Computed properties of Ta3NbSe8 (P-3m1)

Ta3NbSe8 was built from TaSe2 (P-3m1) by replacing 25% of the Ta by Nb in an ordered pattern.

How was it computed?
We optimised the atoms and lattice with plane-wave r2SCAN+D3(BJ) in our DFT code, keeping the symmetry. We then ran the hybrid HSE12s (our DFT code) on the result. For comparison we relaxed it with the hybrid HSE06+D3(BJ) (our DFT code) and rVV10 (VASP).

Computing times, on virtual CPUs of a shared AMD EPYC server
Method | k-points | One run
r2SCAN+D3(BJ) (our DFT code) | 5×5×5 | 54 s on 1 CPU
rVV10 (VASP) | 5×5×5 | not given
r2SCAN (our DFT code) | 5×5×5 | 41 s on 1 CPU
HSE12s (our DFT code) | 5×5×5 | 51 s on 8 CPUs
HSE06+D3(BJ) (our DFT code) | 5×5×5 | 68 s on 8 CPUs
One run is the wall time to compute the 12-atom cell from scratch, at fixed geometry with those k-points, plus any analysis of its bands, orbitals and charges, which differs between methods.

HSE06+D3(BJ) (our DFT code): In tests on layered crystals, this functional made a layer's own lattice about 1% too small, and put the layers about 3% too close. HSE06+D3(BJ) tends to make a metal's bands too wide and its moments too large, so a GGA is often nearer to measurement. HSE12s tends to make a metal's bands too wide and its moments too large, so a GGA is often nearer to measurement. HSE12s is a refit of the screened hybrid HSE06, with more exact exchange of half the range. The density of states is a broadened average over interpolated bands, and can be 20% or more from the value at the Fermi level itself.

What does the calculation predict?
Property | Method and value
Volume per atom (Å³) | r2SCAN+D3(BJ) gives 22.04, HSE06+D3(BJ) gives 20.17, rVV10 gives 22.95
Density of states within 0.4 eV of E_F (states/eV per atom) | r2SCAN+D3(BJ) gives 0.49, HSE06+D3(BJ) gives 0.40, rVV10 gives 0.54, HSE12s gives 0.43

It has no band gap in r2SCAN+D3(BJ), and the states at the Fermi level are mainly Ta d, Se p and Nb d. It has none in HSE12s or HSE06+D3(BJ) either.

Where are the atoms?
The crystal is trigonal (P-3m1). Its primitive cell in extended XYZ format, in Å:
12
Lattice="0 0 6.2866 6.9699 0 0 3.485 6.0361 0" pbc="T T T"
Se 6.97 2.023 1.637
Se 8.703 5.025 1.637
Se 3.485 2.012 1.63
Se 5.237 5.025 1.637
Se 1.752 1.012 4.65
Se 3.485 4.013 4.65
Se 5.218 1.012 4.65
Se 6.97 4.024 4.656
Nb 0 0 0
Ta 1.742 3.018 0
Ta 3.485 0 0
Ta 5.227 3.018 0